Relaxed structures: RuBiSb

Films of RuBiSb with (010) faces were cut to different thicknesses. Each has the bulk's composition, and bare surfaces. Indices refer to the conventional cell of the ordered crystal (P21/c). The in-plane lattice was held at the bulk's, and all atoms relaxed.

The (010) surface of RuBiSb (P21/c), 6.8 Å film, relaxed in r2SCAN (VASP):
12
Lattice="6.9221 -0.0241 0 -3.0748 5.7852 0 0 0 18.3938" pbc="T T F"
Sb 5.003 0.825 6.457
Bi 3.629 3.772 6.48
Ru 2.744 1.424 7.631
Ru 1.235 4.401 7.653
Bi 0.176 1.963 8.339
Sb -1.246 4.899 8.454
Sb 2.215 4.887 9.94
Bi 3.637 1.951 10.055
Ru -2.226 4.413 10.74
Ru -0.717 1.436 10.763
Sb 1.542 0.837 11.936
Bi 0.168 3.784 11.914

The (010) surface of RuBiSb (P21/c), 6.8 Å film, relaxed in PBEsol (VASP):
12
Lattice="6.882 0 0 -3.0371 5.7144 0 0 0 18.3938" pbc="T T F"
Sb 4.963 0.83 6.456
Bi 3.635 3.747 6.515
Ru 2.725 1.426 7.635
Ru 1.245 4.349 7.648
Bi 0.171 1.939 8.343
Sb -1.205 4.852 8.486
Sb 2.236 4.852 9.908
Bi 3.612 1.939 10.05
Ru -2.196 4.349 10.746
Ru -0.716 1.426 10.759
Sb 1.522 0.83 11.938
Bi 0.194 3.747 11.878

The (010) surface of RuBiSb (P21/c), 13.6 Å film, relaxed in r2SCAN (VASP):
24
Lattice="6.9221 -0.0241 0 -3.0748 5.7852 0 0 0 25.1759" pbc="T T F"
Sb 5.037 0.837 6.442
Bi 3.625 3.773 6.391
Ru 2.738 1.421 7.578
Ru 1.226 4.401 7.629
Bi 0.173 1.953 8.379
Sb -1.289 4.876 8.414
Bi 3.648 1.963 9.947
Sb 2.226 4.885 9.881
Ru -2.28 4.395 10.838
Ru 6.14 1.374 10.924
Bi 0.208 3.81 11.827
Sb 1.632 0.879 11.88
Sb 5.093 0.867 13.296
Bi 3.669 3.798 13.349
Ru 2.679 1.386 14.252
Ru 1.181 4.383 14.337
Bi 0.187 1.975 15.229
Sb -1.235 4.897 15.295
Bi 3.634 1.941 16.797
Sb 2.172 4.864 16.762
Ru -2.235 4.413 17.547
Ru -0.723 1.433 17.597
Sb 1.576 0.849 18.734
Bi 0.164 3.785 18.785

The (010) surface of RuBiSb (P21/c), 13.6 Å film, relaxed in PBEsol (VASP):
24
Lattice="6.882 0 0 -3.0371 5.7144 0 0 0 25.1759" pbc="T T F"
Bi 3.615 3.741 6.448
Sb 5.001 0.842 6.478
Ru 2.716 1.417 7.612
Ru 1.23 4.349 7.658
Bi 0.173 1.933 8.421
Sb -1.254 4.824 8.467
Sb 2.242 4.848 9.884
Bi 3.625 1.954 9.971
Ru 6.11 1.39 10.936
Ru -2.243 4.338 10.855
Bi 0.235 3.777 11.833
Sb 1.62 0.873 11.907
Sb 5.061 0.873 13.269
Bi 3.676 3.777 13.343
Ru 2.669 1.39 14.24
Ru 1.198 4.338 14.321
Bi 0.184 1.954 15.205
Sb -1.199 4.848 15.292
Sb 2.187 4.824 16.709
Bi 3.614 1.933 16.755
Ru -2.211 4.349 17.518
Ru -0.725 1.417 17.563
Sb 1.56 0.842 18.698
Bi 0.174 3.741 18.728
